Relaxed structures: LuNiBi

One point defect at a time was put into LuNiBi: Lu-on-Ni antisite; Bi vacancy. The perfect cell has 24 atoms. Its lattice was held, and the atoms relaxed.

A neutral Lu-on-Ni antisite in LuNiBi (F-43m), 24-atom cell, spin-polarized, relaxed in PBEsol (GPAW):
{"group": "F-43m", "cell": {"a": 12.609}, "sites": [["Bi", "16e", 0.1218, 0.1218, 0.6218], ["Bi", "16e", 0.13, 0.13, 0.13], ["Lu", "4d", 0.25, 0.25, 0.75], ["Lu", "16e", 0.1096, 0.1096, 0.8904], ["Lu", "16e", 0.1236, 0.1236, 0.3764], ["Ni", "4c", 0.25, 0.25, 0.25], ["Ni", "24f", 0, 0, 0.2502]]}

A neutral Bi vacancy in LuNiBi (F-43m), 24-atom cell, relaxed in PBEsol (GPAW):
{"group": "F-43m", "cell": {"a": 12.609}, "sites": [["Bi", "4b", 0, 0, 0.5], ["Bi", "24g", 0.002, 0.25, 0.75], ["Lu", "4c", 0.25, 0.25, 0.25], ["Lu", "4d", 0.25, 0.25, 0.75], ["Lu", "24f", 0, 0, 0.2444], ["Ni", "16e", 0.1248, 0.1248, 0.6248], ["Ni", "16e", 0.1299, 0.1299, 0.1299]]}

A neutral Bi vacancy in LuNiBi (F-43m), 24-atom cell, relaxed in r2SCAN (VASP):
{"group": "F-43m", "cell": {"a": 12.731}, "sites": [["Bi", "4b", 0, 0, 0.5], ["Bi", "24g", 0.0021, 0.25, 0.75], ["Lu", "4c", 0.25, 0.25, 0.25], ["Lu", "4d", 0.25, 0.25, 0.75], ["Lu", "24f", 0, 0, 0.2448], ["Ni", "16e", 0.1249, 0.1249, 0.6249], ["Ni", "16e", 0.13, 0.13, 0.13]]}

A neutral Bi vacancy in LuNiBi (F-43m), 24-atom cell, relaxed in PBE (CP2K):
{"group": "F-43m", "cell": {"a": 12.878}, "sites": [["Bi", "4b", 0, 0, 0.5], ["Bi", "24g", 0.002, 0.25, 0.75], ["Lu", "4c", 0.25, 0.25, 0.25], ["Lu", "4d", 0.25, 0.25, 0.75], ["Lu", "24f", 0, 0, 0.2447], ["Ni", "16e", 0.1249, 0.1249, 0.6249], ["Ni", "16e", 0.1291, 0.1291, 0.1291]]}
